Relaxed structures: Al2Ga2N2PAs

The Al and Ga atoms of Al2Ga2N2PAs were arranged in different patterns on the sites that they share. All patterns used one cell of 16 atoms with 8 of these sites, and the atoms and the lattice relaxed.

Al2Ga2N2PAs (Cm), relaxed in r2SCAN (VASP):
{"group": "Cm", "cell": {"a": 9.958, "b": 7.087, "c": 7.064, "beta": 90.05}, "sites": [["Al", "2a", 0.4643, 0.5, 0.7528], ["Al", "2a", 0.4708, 0, 0.7536], ["Al", "4b", 0.2794, 0.2545, 0.0021], ["As", "2a", 0.1229, 0, 0.5053], ["As", "2a", 0.1285, 0, 0.9924], ["Ga", "2a", 0.4762, 0.5, 0.2456], ["Ga", "2a", 0.4823, 0, 0.2473], ["Ga", "4b", 0.2725, 0.2545, 0.4967], ["N", "4b", 0.3731, 0.2503, 0.245], ["N", "4b", 0.3775, 0.2505, 0.7574], ["P", "2a", 0.1225, 0.5, 0.5054], ["P", "2a", 0.1275, 0.5, 0.9953]]}

Al2Ga2N2PAs (Cm), relaxed in PBEsol (VASP):
{"group": "Cm", "cell": {"a": 9.969, "b": 7.09, "c": 7.03, "beta": 90.06}, "sites": [["Al", "2a", 0.4619, 0.5, 0.7519], ["Al", "2a", 0.4693, 0, 0.753], ["Al", "4b", 0.2803, 0.2555, 0.0024], ["As", "2a", 0.1243, 0, 0.5057], ["As", "2a", 0.1291, 0, 0.9911], ["Ga", "2a", 0.4751, 0.5, 0.2456], ["Ga", "2a", 0.4815, 0, 0.2479], ["Ga", "4b", 0.2734, 0.2555, 0.497], ["N", "4b", 0.3738, 0.2504, 0.2465], ["N", "4b", 0.377, 0.2504, 0.756], ["P", "2a", 0.1229, 0.5, 0.5058], ["P", "2a", 0.1269, 0.5, 0.9951]]}

Al2Ga2N2PAs (Amm2), Amm2 order with 67% unlike pairs, relaxed in r2SCAN (VASP):
{"group": "Amm2", "cell": {"a": 3.577, "b": 7.039, "c": 9.902}, "sites": [["Al", "2b", 0.5, 0, 0.0304], ["Al", "2b", 0.5, 0, 0.5244], ["As", "2a", 0, 0, 0.8755], ["Ga", "4d", 0, 0.2463, 0.2246], ["N", "4e", 0.5, 0.2499, 0.6165], ["P", "2a", 0, 0, 0.3747]]}

Al2Ga2N2PAs (Amm2), Amm2 order with 67% unlike pairs, relaxed in PBEsol (VASP):
{"group": "Amm2", "cell": {"a": 3.552, "b": 7.046, "c": 9.928}, "sites": [["Al", "2b", 0.5, 0, 0.0324], ["Al", "2b", 0.5, 0, 0.5256], ["As", "2a", 0, 0, 0.8737], ["Ga", "4d", 0, 0.2449, 0.2235], ["N", "4e", 0.5, 0.2499, 0.1171], ["P", "2a", 0, 0, 0.3744]]}

Al2Ga2N2PAs (Pm), relaxed in r2SCAN (VASP):
{"group": "Pm", "cell": {"a": 6.111, "b": 3.524, "c": 6.124, "beta": 109.06}, "sites": [["Al", "1a", 0.9712, 0, 0.5397], ["Al", "1b", 0.0312, 0.5, 0.9724], ["As", "1a", 0.8773, 0, 0.1352], ["Ga", "1a", 0.4732, 0, 0.0159], ["Ga", "1b", 0.5151, 0.5, 0.4744], ["N", "1b", 0.3645, 0.5, 0.1196], ["N", "1b", 0.8853, 0.5, 0.6354], ["P", "1a", 0.3693, 0, 0.6202]]}

Al2Ga2N2PAs (Pm), relaxed in PBEsol (VASP):
{"group": "Pm", "cell": {"a": 6.125, "b": 3.498, "c": 6.143, "beta": 109.24}, "sites": [["Al", "1a", 0.9704, 0, 0.5415], ["Al", "1b", 0.0344, 0.5, 0.9703], ["As", "1a", 0.8761, 0, 0.1362], ["Ga", "1a", 0.4713, 0, 0.0151], ["Ga", "1b", 0.5167, 0.5, 0.4741], ["N", "1b", 0.3665, 0.5, 0.1208], ["N", "1b", 0.8832, 0.5, 0.6351], ["P", "1a", 0.3683, 0, 0.6198]]}

Al2Ga2N2PAs (Amm2), Amm2 order with 50% unlike pairs, relaxed in r2SCAN (VASP):
{"group": "Amm2", "cell": {"a": 7.048, "b": 7.098, "c": 9.973}, "sites": [["Al", "4c", 0.253, 0, 0.0296], ["Al", "4e", 0.5, 0.2452, 0.2191], ["As", "2a", 0, 0, 0.8733], ["As", "2b", 0.5, 0, 0.8692], ["Ga", "4c", 0.2532, 0, 0.5203], ["Ga", "4d", 0, 0.2443, 0.2256], ["N", "8f", 0.256, 0.2412, 0.1234], ["P", "2a", 0, 0, 0.3772], ["P", "2b", 0.5, 0, 0.3717]]}

Al2Ga2N2PAs (Amm2), Amm2 order with 50% unlike pairs, relaxed in PBEsol (VASP):
{"group": "Amm2", "cell": {"a": 6.987, "b": 7.105, "c": 10.02}, "sites": [["Al", "4c", 0.2525, 0, 0.0324], ["Al", "4e", 0.5, 0.2443, 0.2182], ["As", "2a", 0, 0, 0.8717], ["As", "2b", 0.5, 0, 0.8684], ["Ga", "4c", 0.253, 0, 0.5212], ["Ga", "4d", 0, 0.2432, 0.2248], ["N", "8f", 0.2546, 0.2426, 0.1232], ["P", "2a", 0, 0, 0.3766], ["P", "2b", 0.5, 0, 0.3715]]}
